Relaxed structures: Cd3HgS3Se

The amount of In in Cd3HgS3Se was varied, by putting it in place of one Cd atom (site 3 of 3) in cells of 32 and 16 atoms. In each cell the atoms and the lattice relaxed.

Cd3HgS3Se (P3m1), relaxed in PBEsol (VASP):
{"group": "P3m1", "cell": {"a": 4.184, "c": 13.626}, "sites": [["Cd", "1a", 0, 0, 0.2474], ["Cd", "1c", "2/3", "1/3", 0.0039], ["Cd", "1c", "2/3", "1/3", 0.4908], ["Hg", "1a", 0, 0, 0.7572], ["S", "1a", 0, 0, 0.0614], ["S", "1c", "2/3", "1/3", 0.3053], ["S", "1c", "2/3", "1/3", 0.8176], ["Se", "1a", 0, 0, 0.5623]]}

In substituting for Cd (site 3 of 3) in Cd3HgS3Se (P3m1), 8.33% In, relaxed in PBEsol (VASP):
{"group": "P3m1", "cell": {"a": 8.394, "c": 13.707}, "sites": [["Cd", "1a", 0, 0, 0.0033], ["Cd", "1c", "2/3", "1/3", 0.2438], ["Cd", "3d", 0.0004, 0.5002, 0.0034], ["Cd", "3d", 0.1679, 0.3357, 0.2459], ["Cd", "3d", 0.5025, 0.0051, 0.4873], ["Hg", "1c", "2/3", "1/3", 0.7603], ["Hg", "3d", 0.1668, 0.3336, 0.7632], ["In", "1a", 0, 0, 0.4928], ["S", "1a", 0, 0, 0.3084], ["S", "1a", 0, 0, 0.8177], ["S", "1c", "2/3", "1/3", 0.0598], ["S", "3d", 0.1664, 0.3327, 0.0616], ["S", "3d", 0.5003, 0.0005, 0.8177], ["S", "3d", 0.5005, 0.001, 0.3037], ["Se", "1c", "2/3", "1/3", 0.5633], ["Se", "3d", 0.167, 0.3341, 0.5619]]}

In substituting for Cd (site 3 of 3) in Cd3HgS3Se (P3m1), 16.7% In, relaxed in PBEsol (VASP):
16
Lattice="2.102 -3.6408 0 -4.204 0 0 0 0 -27.564" pbc="T T T"
Cd 0 -2.427 -27.503
S 0 -2.427 -24.982
Hg 0 0 -24.167
Se 0 0 -21.507
Cd 0 -2.427 -20.549
S 0 -2.427 -18.016
Cd 0 0 -17.25
S 0 0 -14.706
Cd 0 -2.427 -13.95
S 0 -2.427 -11.393
Hg 0 0 -10.642
Se 0 0 -7.843
In 0 -2.427 -6.691
S 0 -2.427 -4.098
Cd 0 0 -3.253
S 0 0 -0.744
